Relaxed structures: ScInN2

Films of ScInN2 with (11-20) faces were cut to different thicknesses. Each has the bulk's composition, and bare surfaces. Indices refer to the conventional cell of the ordered crystal (R-3m). On the cubic axes of the simpler crystal in which Sc and In aren't told apart, (11-20) is of the type {110}. The in-plane lattice was held at the bulk's, and all atoms relaxed.

The (11-20) surface of ScInN2 (R-3m), 4.9 Å film, relaxed in PBEsol (Quantum ESPRESSO):
24
Lattice="10.6309 0.0001 0 -0.9845 5.5162 0 0 0 16.237" pbc="T T F"
N 2.296 1.259 6.535
In 6.303 2.211 6.46
In 3.344 3.305 6.46
N 7.35 4.257 6.535
N 5.315 0 6.604
Sc 9.183 0.762 6.632
N -0.492 2.758 6.635
Sc 0.464 4.754 6.632
N 0 0 8.119
In 3.819 0.645 8.119
N 7.896 1.439 8.119
Sc 0.939 2.049 8.119
N 4.823 2.758 8.119
Sc 8.707 3.467 8.119
N 1.751 4.077 8.119
In 5.827 4.871 8.119
N 5.315 0 9.633
Sc 9.183 0.762 9.605
N -0.492 2.758 9.602
Sc 0.464 4.754 9.605
N 2.296 1.259 9.702
N 7.35 4.257 9.702
In 6.303 2.211 9.777
In 3.344 3.305 9.777

The (11-20) surface of ScInN2 (R-3m), 6.5 Å film, relaxed in PBEsol (Quantum ESPRESSO):
32
Lattice="10.6309 0.0001 0 -0.9845 5.5162 0 0 0 17.8555" pbc="T T F"
N 2.307 1.331 6.54
In 6.316 2.142 6.53
In 3.33 3.374 6.53
N 7.339 4.185 6.54
N 5.315 0 6.578
Sc 9.19 0.727 6.678
N -0.492 2.758 6.72
Sc 0.456 4.789 6.678
N 0 0 7.987
In 3.817 0.68 7.996
Sc 0.952 2.061 8
Sc 8.694 3.455 8
In 5.83 4.836 7.996
N 7.825 1.405 8.054
N 4.823 2.758 8.066
N 1.821 4.112 8.054
N 5.315 0 9.79
N 2.313 1.354 9.802
N 7.333 4.163 9.802
Sc 9.186 0.697 9.856
In 6.322 2.078 9.86
N -0.492 2.758 9.869
In 3.324 3.438 9.86
Sc 0.46 4.819 9.856
N 0 0 11.135
Sc 0.948 2.031 11.177
Sc 8.698 3.486 11.177
In 3.823 0.616 11.325
N 7.832 1.427 11.316
N 4.823 2.758 11.278
N 1.815 4.089 11.316
In 5.824 4.901 11.325

The (11-20) surface of ScInN2 (R-3m), 8.1 Å film, relaxed in PBEsol (Quantum ESPRESSO):
40
Lattice="10.6309 0.0001 0 -0.9845 5.5162 0 0 0 19.474" pbc="T T F"
N 2.287 1.304 6.536
In 6.328 2.18 6.473
In 3.318 3.337 6.473
N 7.36 4.212 6.536
N 5.315 0 6.576
Sc 9.196 0.735 6.673
N -0.492 2.758 6.693
Sc 0.45 4.781 6.673
In 3.819 0.675 8.029
In 5.827 4.842 8.029
N 0 0 8.087
N 7.857 1.408 8.09
Sc 0.933 2.071 8.082
N 4.823 2.758 8.072
Sc 8.714 3.446 8.082
N 1.789 4.108 8.09
N 5.315 0 9.737
Sc 9.186 0.697 9.737
N 2.34 1.34 9.737
In 6.311 2.085 9.737
N -0.492 2.758 9.737
In 3.336 3.431 9.737
N 7.307 4.177 9.737
Sc 0.46 4.819 9.737
N 0 0 11.387
In 3.819 0.675 11.445
N 7.857 1.408 11.384
Sc 0.933 2.071 11.392
N 4.823 2.758 11.403
Sc 8.714 3.446 11.392
N 1.789 4.108 11.384
In 5.827 4.842 11.445
Sc 9.196 0.735 12.801
N -0.492 2.758 12.782
Sc 0.45 4.781 12.801
N 5.315 0 12.898
N 2.287 1.304 12.938
N 7.36 4.212 12.938
In 6.328 2.18 13.001
In 3.318 3.337 13.001
